Relaxed structures: ScRuP

One point defect at a time was put into ScRuP: Sc vacancy; P-on-Ru antisite; Sc-on-Ru antisite. The perfect cell has 27 atoms. Its lattice was held, and the atoms relaxed.

ScRuP (P-62m), relaxed in PBEsol (Quantum ESPRESSO):
{"group": "P-62m", "cell": {"a": 6.484, "c": 3.593}, "sites": [["P", "1a", 0, 0, 0], ["P", "2d", "1/3", "2/3", 0.5], ["Ru", "3g", 0, 0.244, 0.5], ["Sc", "3f", 0, 0.5892, 0]]}

A neutral Sc vacancy in ScRuP (P-62m), 27-atom cell, relaxed in PBEsol (Quantum ESPRESSO):
26
Lattice="3.2419 5.6151 -3.5934 3.2419 -5.6151 -3.5934 -6.4837 0 -3.5934" pbc="T T T"
Sc -1.316 -2.246 -8.991
Sc 2.603 0.017 -8.991
P -0.134 0.232 -9.007
Ru -2.447 -4.231 -7.279
Ru 0.796 -1.378 -7.288
Ru 4.888 0.004 -7.279
P -0.016 -3.739 -7.197
P 3.246 -1.856 -7.197
P -3.19 1.873 -7.183
P -0.027 3.699 -7.183
Ru -1.579 -0.029 -7.115
Ru 0.814 1.353 -7.115
Ru -2.457 4.256 -7.07
Sc 1.902 -3.295 -5.427
Sc -1.382 -2.357 -5.388
P 0.046 -0.08 -5.36
Sc -3.827 -0.03 -5.379
Sc 2.733 0.019 -5.388
Sc -1.308 2.265 -5.383
Sc 1.94 3.3 -5.379
P 0.055 -3.731 -3.586
P 3.204 -1.913 -3.586
Ru 0.803 -1.39 -3.589
Ru -1.595 -0.008 -3.574
Ru 0.805 1.377 -3.574
P 0.022 -0.038 -1.804

A neutral P-on-Ru antisite in ScRuP (P-62m), 27-atom cell, relaxed in PBEsol (Quantum ESPRESSO):
27
Lattice="3.2419 5.6151 -3.5934 3.2419 -5.6151 -3.5934 -6.4837 0 -3.5934" pbc="T T T"
Sc -1.38 2.391 -9.058
Sc -1.311 -2.413 -8.993
P 0.077 -0.134 -9.008
Sc 2.745 -0.071 -8.993
Ru -1.604 0.033 -7.398
Ru 0.774 1.406 -7.398
Ru -2.457 4.255 -7.27
P -3.045 -1.891 -7.151
Ru 0.787 -1.364 -7.171
P 3.16 1.692 -7.151
Ru -2.397 -4.224 -7
Ru 4.856 -0.036 -7
P -0.106 0.183 -5.593
Sc -1.196 -2.241 -5.354
Sc 2.539 -0.085 -5.354
Sc -3.836 -0.009 -5.41
Sc -1.358 2.351 -5.439
Sc 1.926 3.318 -5.41
Sc 1.844 -3.193 -5.227
P -3.227 -1.877 -3.619
P 0.693 -1.201 -3.556
Ru -1.495 -0.087 -3.586
Ru 0.823 1.251 -3.586
P -3.162 1.842 -3.579
P 3.239 1.856 -3.619
P -0.014 3.659 -3.579
P -0.117 0.202 -1.606

A neutral Sc-on-Ru antisite in ScRuP (P-62m), 27-atom cell, relaxed in PBEsol (Quantum ESPRESSO):
27
Lattice="3.2419 5.6151 -3.5934 3.2419 -5.6151 -3.5934 -6.4837 0 -3.5934" pbc="T T T"
Sc -1.323 -2.386 -8.974
P 0.121 -0.209 -8.994
Sc 2.727 -0.047 -8.974
Sc -1.283 2.222 -8.97
Ru -2.431 4.211 -7.384
Ru -1.585 0.02 -7.343
Ru 0.775 1.383 -7.343
P 0.036 -3.734 -7.154
P -3.186 -1.874 -7.197
P 3.216 -1.898 -7.154
P 3.216 1.822 -7.197
Ru -2.416 -4.249 -7.039
Ru 0.792 -1.372 -7.004
Ru 4.888 -0.032 -7.039
P -0.097 0.169 -5.473
Sc 1.925 -3.335 -5.375
Sc -1.338 -2.258 -5.417
Sc 2.625 0.03 -5.417
Sc -3.779 0.065 -5.364
Sc -1.386 2.4 -5.413
Sc 1.833 3.305 -5.364
P -3.238 -1.868 -3.606
Sc 0.772 -1.337 -3.577
Ru -1.6 -0.013 -3.608
Ru 0.811 1.379 -3.608
P 3.237 1.87 -3.606
P -0.069 0.12 -1.703
